Tetragonal Fe3GaCd2 from first principles

Fe3GaCd2 was derived from Fe3GaAl2 (P4/mmm) by replacing Al by Cd.

How was it computed?
PBEsol: plane-wave DFT (VASP), gave the structure
HSE06: hybrid DFT (our DFT code), at the PBEsol geometry

Computing times, on virtual CPUs of a shared AMD EPYC server
Method | k-points | One run
PBEsol (VASP) | 13×13×4 | not given
r2SCAN (our DFT code) | 13×13×4 | 57 s on 1 CPU
HSE06 (our DFT code) | 11×11×3 | 68 s on 8 CPUs
PBEsol+DMFT (w2dynamics) | 16×16×4 | not given
One run is the wall time to compute the 6-atom cell from scratch, at fixed geometry with those k-points, plus any analysis of its bands, orbitals and charges, which differs between methods. DMFT's k-points and times are for primitive cells, which can have fewer atoms, and one run covers its bands and all the iterations of its loop.

The cell's proportions changed by 41% as it relaxed. The anisotropy is the energy with the spins across an axis, as a mean over such directions, less that with them along it. Here that axis is the crystal's main axis of symmetry. It is the spin-orbit part alone, with no dipolar or shape energy, for a perfectly ordered crystal at 0 K, from the magnetic force theorem on a finer k-mesh than the one listed (in the first method, 24×24×6). In tests on 17 metals, PBEsol gave the measured sign for 16, but came within a factor of two for only 10. HSE06 tends to make a metal's bands too wide and its moments too large, so a GGA is often nearer to measurement. Bulk Fe3GaCd2 was computed with parallel spins. At its relaxed geometry under PBEsol, the lower of two antiparallel starts ends within 15 meV per magnetic atom, so the true order is left open.

Where are the atoms?
{"space_group": "P4/mmm (No. 123)", "abc_angstrom": [2.729, 2.729, 11.46], "angles": [90, 90, 90], "sites": [["Cd", "2h", 0.5, 0.5, 0.1774], ["Fe", "1a", 0, 0, 0], ["Fe", "2g", 0, 0, 0.356], ["Ga", "1d", 0.5, 0.5, 0.5]]}

What is known of its stability?
At 0 K, PBEsol in our DFT code finds no imaginary vibration at the zone centre, though the machine-learned potential MACE-MPA-0 finds it unstable, with imaginary vibration in a supercell of 24 atoms (down to 67i cm⁻¹). In PBEsol it is unstable against its elements.

What does the calculation predict?
Formation energy (eV/atom): PBEsol gives 0.204
Spin moment per atom (μB): PBEsol gives 1.12, HSE06 gives 1.42
Volume per atom (Å³): PBEsol gives 14.22
Magnetocrystalline anisotropy (positive for an easy axis), in meV/atom: PBEsol gives 0.003

It has no band gap in PBEsol, and the states at the Fermi level are mainly Fe d. It has none in HSE06 either. Dynamical mean-field theory (PBEsol+DMFT in w2dynamics; U = 6.6 eV and J = 0.82 eV on Fe d) describes the paramagnet at 600 K. Such results depend on U and J. The paramagnet is a bad metal, in which d electrons of Fe scatter too strongly to form quasiparticles, so it has no mass enhancement. It has unscreened d moments of up to 2.3 μB.